Relaxed structures: La6As2SbBi3

In La6As2SbBi3, a fraction x of the Bi atoms was replaced by P. Every composition used one cell of 12 atoms with 3 of these sites, and the atoms and the lattice relaxed.

La6As2SbBi2P (C2/m), relaxed in PBEsol (VASP):
{"group": "C2/m", "cell": {"a": 19.382, "b": 4.417, "c": 8.946, "beta": 102.86}, "sites": [["As", "4i", 0.1688, 0.5, 0.8377], ["Bi", "4i", 0.1642, 0.5, 0.3328], ["La", "4i", 0.006, 0.5, 0.7703], ["La", "4i", 0.1642, 0, 0.0693], ["La", "4i", 0.1664, 0, 0.5995], ["P", "2a", 0, 0, 0], ["Sb", "2c", 0, 0, 0.5]]}

La6As2SbBiP2 (C2/m), relaxed in PBEsol (VASP):
{"group": "C2/m", "cell": {"a": 19.067, "b": 4.394, "c": 8.789, "beta": 103.29}, "sites": [["As", "4i", 0.1654, 0.5, 0.8322], ["Bi", "2a", 0, 0, 0], ["La", "4i", 0.0027, 0.5, 0.2547], ["La", "4i", 0.1728, 0, 0.5822], ["La", "4i", 0.1733, 0, 0.091], ["P", "4i", 0.1677, 0.5, 0.3345], ["Sb", "2c", 0, 0, 0.5]]}

La6As2SbP3 (C2/m), relaxed in PBEsol (VASP):
{"group": "C2/m", "cell": {"a": 18.809, "b": 4.304, "c": 8.645, "beta": 103.4}, "sites": [["As", "4i", 0.1671, 0.5, 0.8343], ["La", "4i", 0.001, 0.5, 0.2352], ["La", "4i", 0.1661, 0, 0.0864], ["La", "4i", 0.1723, 0, 0.583], ["P", "2a", 0, 0, 0], ["P", "4i", 0.166, 0.5, 0.332], ["Sb", "2c", 0, 0, 0.5]]}
